Relaxed structures: BaPd2PAs

In BaPd2PAs, every As atom was replaced by Ge or Sb. Each began in the structure of BaPd2PAs, and the atoms and the lattice relaxed within its symmetry.

BaPd2PSb (P4mm), held on the lattice of BaPd2PAs, relaxed in PBEsol (VASP):
{"group": "P4mm", "cell": {"a": 4.273, "c": 5.691}, "sites": [["Ba", "1a", 0, 0, 0.9761], ["P", "1b", 0.5, 0.5, 0.7289], ["Pd", "2c", 0, 0.5, 0.5262], ["Sb", "1b", 0.5, 0.5, 0.2425]]}
